Relaxed structures: MoTe2

Biaxial strain was applied to MoTe2 in the (0001) plane. Positive strain is tensile. The atoms and the rest of the lattice relaxed, so that the only stress is the imposed one.

MoTe2 (P63/mmc), relaxed in optB88-vdW (SIESTA):
{"group": "P6_3/mmc", "cell": {"a": 3.6, "c": 14.19}, "sites": [["Mo", "2c", "1/3", "2/3", 0.25], ["Te", "4f", "1/3", "2/3", 0.6213]]}

MoTe2 (P63/mmc), -1.5% biaxial strain in the (0001) plane, relaxed in rev-vdW-DF2 (VASP):
{"group": "P6_3/mmc", "cell": {"a": 3.481, "c": 14.174}, "sites": [["Mo", "2c", "1/3", "2/3", 0.25], ["Te", "4f", "1/3", "2/3", 0.6205]]}

MoTe2 (P63/mmc), -1.5% biaxial strain in the (0001) plane, relaxed in optB88-vdW (SIESTA):
{"group": "P6_3/mmc", "cell": {"a": 3.546, "c": 14.309}, "sites": [["Mo", "2c", "1/3", "2/3", 0.25], ["Te", "4f", "1/3", "2/3", 0.6211]]}

MoTe2 (P63/mmc), -0.75% biaxial strain in the (0001) plane, relaxed in rev-vdW-DF2 (VASP):
{"group": "P6_3/mmc", "cell": {"a": 3.508, "c": 14.117}, "sites": [["Mo", "2c", "1/3", "2/3", 0.25], ["Te", "4f", "1/3", "2/3", 0.6207]]}

MoTe2 (P63/mmc), -0.75% biaxial strain in the (0001) plane, relaxed in optB88-vdW (SIESTA):
{"group": "P6_3/mmc", "cell": {"a": 3.573, "c": 14.249}, "sites": [["Mo", "2c", "1/3", "2/3", 0.25], ["Te", "4f", "1/3", "2/3", 0.6212]]}

MoTe2 (P63/mmc), +0.75% biaxial strain in the (0001) plane, relaxed in rev-vdW-DF2 (VASP):
{"group": "P6_3/mmc", "cell": {"a": 3.561, "c": 14.01}, "sites": [["Mo", "2c", "1/3", "2/3", 0.25], ["Te", "4f", "1/3", "2/3", 0.6211]]}

MoTe2 (P63/mmc), +0.75% biaxial strain in the (0001) plane, relaxed in optB88-vdW (SIESTA):
{"group": "P6_3/mmc", "cell": {"a": 3.627, "c": 14.133}, "sites": [["Mo", "2c", "1/3", "2/3", 0.25], ["Te", "4f", "1/3", "2/3", 0.6215]]}

MoTe2 (P63/mmc), +1.5% biaxial strain in the (0001) plane, relaxed in rev-vdW-DF2 (VASP):
{"group": "P6_3/mmc", "cell": {"a": 3.587, "c": 13.952}, "sites": [["Mo", "2c", "1/3", "2/3", 0.25], ["Te", "4f", "1/3", "2/3", 0.6212]]}

MoTe2 (P63/mmc), +1.5% biaxial strain in the (0001) plane, relaxed in optB88-vdW (SIESTA):
{"group": "P6_3/mmc", "cell": {"a": 3.654, "c": 14.08}, "sites": [["Mo", "2c", "1/3", "2/3", 0.25], ["Te", "4f", "1/3", "2/3", 0.6216]]}

MoTe2 (P63/mmc), +1.5% biaxial strain in the (0001) plane, other dimensions held, relaxed in rev-vdW-DF2 (VASP):
{"group": "P6_3/mmc", "cell": {"a": 3.587, "c": 14.081}, "sites": [["Mo", "2c", "1/3", "2/3", 0.25], ["Te", "4f", "1/3", "2/3", 0.6223]]}

MoTe2 (P63/mmc), +1.5% biaxial strain in the (0001) plane, other dimensions held, relaxed in optB88-vdW (SIESTA):
{"group": "P6_3/mmc", "cell": {"a": 3.654, "c": 14.229}, "sites": [["Mo", "2c", "1/3", "2/3", 0.25], ["Te", "4f", "1/3", "2/3", 0.6228]]}
